Relaxed structures: MoTaS4

One point defect at a time was put into MoTaS4: Mo vacancy; H interstitial. The perfect cell has 24 atoms. Its lattice was held, and the atoms relaxed.

A neutral Mo vacancy in MoTaS4 (P-6m2), 24-atom cell, relaxed in PBE+D3(BJ) (GPAW):
{"group": "P-6m2", "cell": {"a": 6.455, "c": 11.994}, "sites": [["Mo", "3k", 0.1616, 0.3232, 0.5], ["S", "2h", "1/3", "2/3", 0.3737], ["S", "2i", "2/3", "1/3", 0.1325], ["S", "6n", 0.1669, 0.3337, 0.1332], ["S", "6n", 0.3239, 0.1619, 0.372], ["Ta", "1c", "1/3", "2/3", 0], ["Ta", "3j", 0.3321, 0.1661, 0]]}

A neutral H interstitial in MoTaS4 (P-6m2), 24-atom cell, relaxed in PBE+D3(BJ) (GPAW):
{"group": "P3m1", "cell": {"a": 6.455, "c": 11.994}, "sites": [["H", "1c", "2/3", "1/3", 0.2357], ["Mo", "1c", "2/3", "1/3", 0.5049], ["Mo", "3d", 0.167, 0.334, 0.5048], ["S", "1b", "1/3", "2/3", 0.3762], ["S", "1b", "1/3", "2/3", 0.6332], ["S", "1c", "2/3", "1/3", 0.1216], ["S", "1c", "2/3", "1/3", 0.8764], ["S", "3d", 0.1681, 0.3362, 0.1354], ["S", "3d", 0.1682, 0.3363, 0.8657], ["S", "3d", 0.3323, 0.1661, 0.3767], ["S", "3d", 0.3337, 0.1669, 0.6332], ["Ta", "1b", "1/3", "2/3", 0.9999], ["Ta", "3d", 0.3143, 0.1572, 0.9999]]}
